Relaxed structures: BaPdGa

Films of BaPdGa were cut with (001) or (110) faces. Each has the bulk's composition, and bare surfaces. Indices refer to the conventional cell of the ordered crystal (P213). The in-plane lattice was held at the bulk's, and all atoms relaxed.

BaPdGa (P213), relaxed in PBEsol:
{"group": "P2_13", "cell": {"a": 6.817}, "sites": [["Ba", "4a", 0.0959, 0.0959, 0.0959], ["Ga", "4a", 0.0982, 0.5982, 0.9018], ["Pd", "4a", 0.1664, 0.3336, 0.6664]]}

The (001) surface of BaPdGa (P213), 10.2 Å film, relaxed in r2SCAN:
18
Lattice="6.8923 0 0 0 6.8923 0 0 0 22.0856" pbc="T T F"
Ba 0.607 2.689 6.694
Pd 2.174 5.188 7
Ga 4.231 3.951 7.082
Ba 4.147 0.563 8.3
Ga 0.589 6.434 8.345
Pd 5.969 4.528 8.67
Pd 1.145 1.282 9.926
Ba 2.75 4.105 10.268
Ga 6.148 2.778 10.365
Ga 2.702 0.668 11.72
Ba 6.196 6.234 11.818
Pd 4.591 2.164 12.16
Pd 2.523 5.811 13.415
Ga 4.036 3.904 13.741
Ba 0.7 2.883 13.786
Ga 0.785 6.388 15.004
Pd 5.62 5.15 15.085
Ba 4.054 0.757 15.392

The (001) surface of BaPdGa (P213), 10.2 Å film, relaxed in PBEsol:
18
Lattice="6.8168 0 0 0 6.8168 0 0 0 22.0856" pbc="T T F"
Ba 0.689 2.411 6.521
Ga 4.404 3.893 7.361
Pd 2.149 4.732 7.437
Ba 4.081 0.549 8.317
Ga 0.494 6.267 8.352
Pd 6.329 4.064 8.796
Pd 0.843 1.458 9.641
Ba 2.648 4.061 10.383
Ga 5.819 2.662 10.719
Ga 2.411 0.746 11.367
Ba 6.057 6.164 11.702
Pd 4.251 1.951 12.444
Pd 2.921 6.161 13.29
Ga 3.903 3.958 13.733
Ba 0.672 2.859 13.769
Pd 5.557 5.493 14.648
Ga 0.996 6.332 14.724
Ba 4.097 0.997 15.565

The (110) surface of BaPdGa (P213), 9.6 Å film, relaxed in r2SCAN:
24
Lattice="6.8923 0 0 0 9.7472 0 0 0 22.0799" pbc="T T F"
Ba 2.769 7.519 6.578
Ba 4.138 3.248 7.344
Ga 6.189 6.335 7.48
Pd 2.226 0.806 7.843
Pd 1.225 5.028 8.086
Ga 0.679 2.665 8.343
Ga 4.285 9.724 8.85
Pd 4.495 7.247 8.965
Pd 5.802 1.71 9.762
Ba 0.596 8.817 9.789
Ga 2.719 5.789 9.877
Ba 6.232 4.925 10.849
Ba 2.786 2.385 11.231
Ga 6.165 1.522 12.203
Pd 2.356 5.6 12.318
Ba 4.042 8.24 12.291
Pd 1.048 0.064 13.115
Ga 0.839 7.333 13.23
Ga 4.125 4.645 13.737
Pd 4.671 2.283 13.994
Pd 5.672 6.504 14.237
Ga 2.743 0.975 14.6
Ba 0.692 4.062 14.736
Ba 6.215 9.539 15.502

The (110) surface of BaPdGa (P213), 9.6 Å film, relaxed in PBEsol:
24
Lattice="6.8168 0 0 0 9.6404 0 0 0 22.0799" pbc="T T F"
Ba 2.743 7.425 6.638
Ba 4.063 3.224 7.406
Ga 6.129 6.269 7.509
Pd 2.181 0.762 7.856
Pd 1.25 4.985 8.094
Ga 0.676 2.64 8.334
Ga 4.241 9.61 8.865
Pd 4.457 7.157 9.016
Pd 5.72 1.721 9.741
Ba 0.594 8.715 9.812
Ga 2.684 5.721 9.923
Ba 6.162 4.871 10.857
Ba 2.754 2.359 11.223
Ga 6.092 1.51 12.157
Pd 2.311 5.509 12.339
Ba 4.003 8.155 12.268
Pd 1.049 0.074 13.064
Ga 0.832 7.261 13.215
Ga 4.085 4.59 13.745
Pd 4.659 2.245 13.986
Pd 5.59 6.469 14.224
Ga 2.721 0.961 14.571
Ba 0.654 4.007 14.674
Ba 6.152 9.446 15.442
